Crystal record: Cu3AgNb4O12 (P1)

This crystal was modelled from CuNbO3 (Pc) by replacing 25% of the Cu by Ag in an ordered pattern.

Method
The geometry is from r2SCAN (VASP, 520 eV cutoff). Single-point runs followed with the hybrid HSE06 (VASP). Values from PBEsol (GPAW) follow a separate relaxation.

Computing times, on virtual CPUs of a shared Intel Xeon server
Method | k-points | One run
r2SCAN (VASP) | 4×4×3 | not given
PBEsol (GPAW) | 4×4×3 | 3.9 min on 8 CPUs
r2SCANh (VASP) | 2×2×2 | not given
HSE06 (VASP) | 2×2×2 | not given
One run is the wall time to compute the 20-atom cell from scratch, at fixed geometry with those k-points, plus any analysis of its bands, orbitals and charges, which differs between methods.

Structure
The crystal is triclinic (P1). Its primitive cell in extended XYZ format, in Å:
20
Lattice="5.6174 -0.0036 0.0095 -0.0036 5.2169 -0.0138 -0.6246 -0.0204 7.7396" pbc="T T T"
O 3.915 1.068 6.111
O 4.373 4.239 2.373
O 3.83 1.626 1.506
O 3.469 3.621 5.331
O 2.53 0.651 3.836
O 2.211 4.536 7.695
O 1.219 1.578 6.249
O 1.59 3.649 2.392
O 1.073 1.076 1.633
O 0.591 4.2 5.355
O 5.299 1.948 3.901
O 0.005 2.998 0.048
Ag 5.561 5.213 0.015
Cu 5.253 5.145 3.896
Cu 2.279 2.489 7.714
Cu 2.578 2.68 3.831
Nb 2.704 0.077 1.709
Nb 2.313 5.145 5.53
Nb -0.438 2.52 5.969
Nb -0.067 2.686 2.166

Properties
Property | r2SCAN | HSE06 | PBEsol
Band gap (eV) | 0.80 | 1.85 | 0.78
Formation energy (eV/atom) | −2.132 | n/a | −1.931
Volume per atom (Å³) | 11.34 | n/a | 11.14
Harmonic-mean electron mass (m_e) | 0.988 | n/a | 1.038

In r2SCAN the gap is indirect; the valence edge is mainly Cu d; the conduction edge is mainly Nb d. mBJ in the program VASP has no result, as it failed a test of convergence.

Stability
At 0 K, the machine-learned potential SevenNet-0 finds no imaginary vibration in a supercell of 80 atoms. Its r2SCAN energy of mixing from CuNbO3 and AgNbO3 in the P21/c structure is +18 meV/atom.